Relaxed structures: In3N2As

In In3N2As, a fraction x of the In atoms was replaced by Ga. Every composition used one cell of 12 atoms with 6 of these sites, and the atoms and the lattice relaxed.

In3N2As (Cm), relaxed in r2SCAN:
{"group": "Cm", "cell": {"a": 6.526, "b": 11.396, "c": 3.767, "beta": 125.26}, "sites": [["As", "2a", 0.2432, 0.5, 0.2433], ["In", "2a", 0.0726, 0, 0.0727], ["In", "4b", 0.4668, 0.1898, 0.9668], ["N", "4b", 0.2503, 0.173, 0.2502]]}

In3N2As (Cm), relaxed in PBEsol:
{"group": "Cm", "cell": {"a": 6.52, "b": 11.361, "c": 3.731, "beta": 124.9}, "sites": [["As", "2a", 0.2582, 0, 0.7581], ["In", "2a", 0.4253, 0.5, 0.9253], ["In", "4b", 0.0331, 0.3098, 0.0332], ["N", "4b", 0.2501, 0.327, 0.7501]]}

In3N2As (started in Cm), relaxed in HSE06:
{"group": "Imm2", "cell": {"a": 3.757, "b": 11.366, "c": 5.32}, "sites": [["As", "2b", 0, 0.5, 0.2433], ["In", "2a", 0, 0, 0.0729], ["In", "4d", 0, 0.3101, 0.9668], ["N", "4d", 0, 0.1731, 0.2502]]}

In3N2As (started in Cm), relaxed in HSE12:
{"group": "Imm2", "cell": {"a": 3.748, "b": 11.339, "c": 5.304}, "sites": [["As", "2a", 0, 0, 0.7567], ["In", "2b", 0, 0.5, 0.9271], ["In", "4d", 0, 0.1899, 0.0332], ["N", "4d", 0, 0.3269, 0.7498]]}

In5GaN4As2 (P1), relaxed in PBEsol:
12
Lattice="3.654 0.0436 -5.2434 3.6562 -0.0378 5.2449 1.8235 -5.6632 2.6654" pbc="T T T"
In 5.461 -5.607 -2.159
As 5.497 -0.012 -1.409
N 5.345 -3.657 -1.203
Ga 3.654 -3.471 -0.143
In 3.676 -0.021 0.406
N 3.661 -2.064 1.233
As 3.644 -5.514 1.269
N 7.3 -1.944 1.314
In 1.823 -2.231 2.444
In 5.483 -2.157 2.501
N 5.612 -3.702 4.035
In 3.646 -3.545 5.091

In5GaN4As2 (P1), relaxed in HSE06:
12
Lattice="3.6899 0.0431 -5.2001 3.6934 -0.0379 5.2025 1.8425 -5.6647 2.6435" pbc="T T T"
In 5.513 -5.61 -2.155
As 5.55 -0.014 -1.389
N 5.403 -3.659 -1.195
Ga 3.694 -3.476 -0.139
In 3.714 -0.02 0.39
N 3.698 -2.06 1.231
As 3.682 -5.519 1.272
N 7.373 -1.947 1.304
In 1.838 -2.224 2.42
In 5.543 -2.153 2.479
N 5.665 -3.702 4.004
In 3.681 -3.553 5.052

InGa2N2As (Cm), relaxed in HSE06:
{"group": "Cm", "cell": {"a": 11.588, "b": 3.555, "c": 5.084, "beta": 114.41}, "sites": [["As", "2a", 0.4905, 0, 0.752], ["Ga", "2a", 0.313, 0, 0.2799], ["Ga", "2a", 0.4999, 0.5, 0.0708], ["In", "2a", 0.1916, 0.5, 0.6554], ["N", "2a", 0.1698, 0, 0.3888], ["N", "2a", 0.3353, 0.5, 0.1031]]}

InGa2N2As (Cm), relaxed in HSE12:
{"group": "Cm", "cell": {"a": 11.559, "b": 3.548, "c": 5.068, "beta": 114.4}, "sites": [["As", "2a", 0.4905, 0, 0.7521], ["Ga", "2a", 0.313, 0, 0.28], ["Ga", "2a", 0.4999, 0.5, 0.0707], ["In", "2a", 0.1916, 0.5, 0.6552], ["N", "2a", 0.1698, 0, 0.389], ["N", "2a", 0.3352, 0.5, 0.103]]}

InGa5N4As2 (P1), relaxed in PBEsol:
12
Lattice="3.499 0.0283 -4.95 3.5034 -0.0323 4.953 1.7548 -5.2514 2.5086" pbc="T T T"
Ga 5.271 -5.203 -2.089
N 5.251 -3.4 -1.213
As 5.241 -0.016 -1.222
Ga 3.49 -3.237 -0.161
Ga 3.486 -0.025 0.376
N 3.383 -1.81 1.178
N 7.12 -1.805 1.17
As 3.522 -5.129 1.292
Ga 1.752 -2.017 2.312
In 5.25 -2.017 2.306
N 5.255 -3.553 3.824
Ga 3.519 -3.307 4.822

InGa5N4As2 (P1), relaxed in HSE06:
12
Lattice="3.5039 0.0292 -4.9553 3.5079 -0.0325 4.958 1.7565 -5.2572 2.5117" pbc="T T T"
Ga 5.279 -5.208 -2.091
N 5.259 -3.403 -1.215
As 5.248 -0.012 -1.221
Ga 3.492 -3.242 -0.159
Ga 3.489 -0.025 0.377
N 3.391 -1.812 1.18
N 7.127 -1.806 1.172
As 3.525 -5.14 1.293
Ga 1.754 -2.017 2.314
In 5.258 -2.021 2.306
N 5.262 -3.554 3.823
Ga 3.527 -3.307 4.828

Ga3N2As (Imm2), relaxed in r2SCAN:
{"group": "Imm2", "cell": {"a": 3.446, "b": 10.386, "c": 4.852}, "sites": [["As", "2b", 0, 0.5, 0.2456], ["Ga", "2a", 0, 0, 0.0738], ["Ga", "4d", 0, 0.3095, 0.9666], ["N", "4d", 0, 0.1733, 0.2487]]}

Ga3N2As (Imm2), relaxed in HSE06:
{"group": "Imm2", "cell": {"a": 3.442, "b": 10.388, "c": 4.858}, "sites": [["As", "2a", 0, 0, 0.7547], ["Ga", "2b", 0, 0.5, 0.9246], ["Ga", "4d", 0, 0.191, 0.0341], ["N", "4d", 0, 0.3266, 0.7513]]}

Ga3N2As (Imm2), relaxed in HSE12:
{"group": "Imm2", "cell": {"a": 3.435, "b": 10.364, "c": 4.843}, "sites": [["As", "2a", 0, 0, 0.7546], ["Ga", "2b", 0, 0.5, 0.9247], ["Ga", "4d", 0, 0.1909, 0.0341], ["N", "4d", 0, 0.3265, 0.7512]]}
